Crystal record: YInAl2As4 (P4/mmm)

YInAl2As4 was modelled from ScInAl2N4 (P4/mmm; itself made from ScN by substitution) by replacing N by As, then replacing Sc by Y.

We optimised the atoms and lattice with plane-wave r2SCAN in VASP, keeping the symmetry. For comparison we relaxed it with PBEsol (VASP) and the machine-learned potential PET-OMAD-S.

Computing times, on virtual CPUs of a shared server
Method | k-points | One run
r2SCAN (VASP) | 9×9×3 | 2.8 min on 1 CPU
PBEsol (VASP) | 9×9×3 | 85 s on 1 CPU
LAK (VASP) | 9×9×3 | 7.8 min on 1 CPU
PET-OMAD-S | n/a | under 1 s on 1 CPU
One run is the wall time to compute the 8-atom cell from scratch, at fixed geometry with those k-points, plus any analysis of its bands, orbitals and charges, which differs between methods.

A machine-learned potential finds that this structure, once disturbed, distorts and gains at least 55 meV per atom. The density of states is a broadened average over interpolated bands, and can be 20% or more from the value at the Fermi level itself.

The crystal is tetragonal (P4/mmm). Its primitive cell in extended XYZ format, in Å:
8
Lattice="3.9341 0 0 0 3.9341 0 0 0 11.106" pbc="T T T"
As 0 0 2.697
As 1.967 1.967 5.553
As 0 0 8.409
As 1.967 1.967 0
Al 1.967 1.967 2.759
Al 1.967 1.967 8.347
Y 0 0 5.553
In 0 0 0

At 0 K, PET-OMAD-S finds a vibration that is very soft or unstable.

Property | Method and value
Formation energy (eV/atom) | r2SCAN gives −0.504, PBEsol gives −0.409, PET-OMAD-S gives −0.399
Volume per atom (Å³) | r2SCAN gives 21.49, PBEsol gives 21.06, PET-OMAD-S gives 21.13
Bulk modulus (GPa) | PET-OMAD-S gives 78
Density of states at E_F (states/eV per atom) | r2SCAN gives 0.30, PBEsol gives 0.33

It has no band gap in r2SCAN, and the states at the Fermi level are mainly As p.